BaSr2NbSn2O9 (P3m1)

BaSr2NbSn2O9 was built from Ba3TiSn2O9 (P-3m1) by replacing 66.7% of the Ba by Sr in an ordered pattern, then replacing Ti by Nb.

How was it computed?
The geometry is from r2SCAN (our DFT code, 500 eV cutoff) under symmetry constraints. Values from the hybrid HSE06 (our DFT code) and PBEsol (our DFT code) follow a separate relaxation.

Computing times, on virtual CPUs of a shared AMD EPYC server
Method | k-points | One run
r2SCAN (our DFT code) | 7×7×5 | 1.7 min on 1 CPU
PBEsol (our DFT code) | 7×7×5 | 72 s on 1 CPU
SCAN (VASP) | 7×7×5 | not given
mTASK (VASP) | 7×7×5 | not given
HSE06 (our DFT code) | 7×7×5 | 90 s on 8 CPUs
One run is the wall time to compute the 15-atom cell from scratch, at fixed geometry with those k-points, plus any analysis of its bands, orbitals and charges, which differs between methods.

A machine-learned potential finds that this structure, once disturbed, distorts and gains at least 23 meV per atom. HSE06 tends to make a metal's bands too wide and its moments too large, so a GGA is often nearer to measurement. The density of states is a broadened average over interpolated bands, and can be 20% or more from the value at the Fermi level itself. A review of the runs doubts the band gap and density of states, as a missing or small moment may come from starting with too little spin, or none.

Where are the atoms?
The crystal is trigonal (P3m1). Its primitive cell in extended XYZ format, in Å:
15
Lattice="5.8067 0 0 -2.9034 5.0288 0 0 0 7.1134" pbc="T T T"
O 2.903 0.004 7.095
O 4.352 2.513 7.095
O 1.455 2.513 7.095
O -1.498 4.218 4.767
O 4.329 0.853 2.481
O 0 1.622 4.767
O 2.903 3.322 2.481
O 1.498 4.218 4.767
O 1.478 0.853 2.481
Nb 0 0 3.492
Sn 0 3.353 5.902
Sn 2.903 1.676 1.167
Sr 0 0 6.884
Sr 2.903 1.676 4.76
Ba 0 3.353 2.344

What does the calculation predict?
Method | Formation energy (eV/atom) | Volume per atom (Å³) | Density of states within 0.4 eV of E_F (states/eV per atom) | Highest phonon at Γ (cm⁻¹)
r2SCAN | −2.612 | 13.85 | 0.38 | 673
HSE06 | −2.396 | 13.99 | 0.15 | n/a
PBEsol | −2.459 | 13.96 | 0.23 | 626

It has no band gap in r2SCAN. It has none in HSE06 either.

What is known of its stability?
At 0 K, r2SCAN finds it unstable, with imaginary vibration at the zone centre (down to 108i cm⁻¹).